Relaxed structures: MnBr2

In MnBr2, every Br atom was replaced by Cl or I. Each began in the structure of MnBr2, and the atoms and the lattice relaxed within its symmetry.

MnCl2 (C2/m), held on the lattice of MnBr2, spin-polarized, relaxed in rev-vdW-DF2 (VASP):
{"group": "C2/m", "cell": {"a": 6.626, "b": 3.822, "c": 6.209, "beta": 90.23}, "sites": [["Cl", "4i", 0.1665, 0.5, 0.2139], ["Mn", "2a", 0, 0, 0]]}
